Crystal record: MgLaIr2Ge2 (P-3m1)

The starting structure is a calculated one from the Alexandria database (agm004751730).

Method
The geometry is from PBEsol (our DFT code, 420 eV cutoff) under symmetry constraints. Single-point runs followed with the hybrid HSE06 (our DFT code). Values from the machine-learned potential PET-MAD-S 1.6 and r2SCAN (our DFT code) follow a separate relaxation.

Computing times, on virtual CPUs of a shared AMD EPYC server
Method | k-points | One run
PBEsol (our DFT code) | 9×9×5 | 23 s on 1 CPU
rMS-RPBEl (VASP) | 9×9×5 | not given
r2SCAN (our DFT code) | 9×9×5 | 22 s on 1 CPU
HSE06 (our DFT code) | 9×9×5 | 45 s on 6 CPUs
PET-MAD-S 1.6 | n/a | under 1 s on 1 CPU
One run is the wall time to compute the 6-atom cell from scratch, at fixed geometry with those k-points, plus any analysis of its bands, orbitals and charges, which differs between methods.

PBEsol: This metal's shear constants change too much with the k-mesh or smearing to give. HSE06 tends to make a metal's bands too wide and its moments too large, so a GGA is often nearer to measurement. The density of states is a broadened average over interpolated bands, and can be 20% or more from the value at the Fermi level itself.

Structure
The crystal is trigonal (P-3m1). Its primitive cell in JSON:
{"lattice_angstrom": [[4.3272, 0.0, 0.0], [-2.1636, 3.7474, 0.0], [0.0, 0.0, 6.8688]], "species": ["Mg", "Ge", "Ge", "La", "Ir", "Ir"], "fractional": [[0.0, 0.0, 0.5], [0.3333, 0.6667, 0.6988], [0.6667, 0.3333, 0.3012], [0.0, 0.0, 0.0], [0.3333, 0.6667, 0.3093], [0.6667, 0.3333, 0.6907]]}

Properties
Property | PBEsol | HSE06 | PET-MAD-S 1.6 | r2SCAN
Formation energy (eV/atom) | −0.633 | n/a | −0.758 | −0.700
Volume per atom (Å³) | 18.56 | n/a | 18.78 | 19.03
Bulk modulus (GPa) | 126 | n/a | 108 | 125
Density of states at E_F (states/eV per atom) | 0.67 | 0.55 | n/a | 0.64
Highest phonon at Γ (cm⁻¹) | 282 | n/a | 318 | 278

It has no band gap in PBEsol. It has none in HSE06 either.

Stability
At 0 K, PBEsol finds no imaginary vibration at the zone centre.